Relaxed structures: Sn2SSe

Films of Sn2SSe with (100) faces were cut to different thicknesses. Each has the bulk's composition, and bare surfaces. Indices refer to the conventional cell of the ordered crystal (Pmn21). The in-plane lattice was held at the bulk's, and all atoms relaxed.

Sn2SSe (Pmn21), relaxed in PBEsol (VASP):
{"group": "Pmn2_1", "cell": {"a": 4.067, "b": 11.29, "c": 4.323}, "sites": [["S", "2a", 0, 0.8989, 0.4884], ["Se", "2a", 0, 0.3928, 0.0284], ["Sn", "2a", 0, 0.1274, 0.3888], ["Sn", "2a", 0, 0.6367, 0.0944]]}

The (100) surface of Sn2SSe (Pmn21), 4.1 Å film, relaxed in PBEsol (VASP):
8
Lattice="11.2894 0 0 0 4.3223 0 0 0 15.0543" pbc="T T F"
Se 5.624 2.161 5.891
Sn 10.318 0 6.274
Sn 7.079 0 6.872
S 1.459 0 7.294
S 9.831 2.161 7.76
Sn 4.211 2.161 8.182
Sn 0.971 2.161 8.78
Se 5.665 0 9.163

The (100) surface of Sn2SSe (Pmn21), 6.2 Å film, relaxed in PBEsol (VASP):
12
Lattice="11.2894 0 0 0 4.3223 0 0 0 17.1086" pbc="T T F"
Sn 4.278 2.165 6.624
Se 6.829 2.164 6.581
S 1.093 0.005 6.719
Sn 9.967 0.006 6.733
Se 4.318 0.002 8.554
Sn 7.088 0.003 8.554
Sn 1.371 2.124 8.554
S 10.016 2.159 8.554
S 1.093 0.005 10.389
Sn 9.967 0.006 10.375
Sn 4.278 2.165 10.484
Se 6.829 2.164 10.527

The (100) surface of Sn2SSe (Pmn21), 8.2 Å film, relaxed in PBEsol (VASP):
16
Lattice="11.2894 0 0 0 4.3223 0 0 0 19.1629" pbc="T T F"
Se 6.913 2.161 6.394
S 1.209 0 6.666
Sn 4.279 2.161 6.782
Sn 10.011 0 6.903
Sn 7.142 0 8.202
Sn 1.469 2.161 8.312
S 10.176 2.161 8.54
Se 4.428 0 8.576
S 1.114 0 10.623
Se 6.861 2.161 10.587
Sn 9.82 0 10.851
Sn 4.147 2.161 10.961
Sn 1.279 2.161 12.26
Sn 7.01 0 12.381
S 10.08 2.161 12.497
Se 4.376 0 12.769
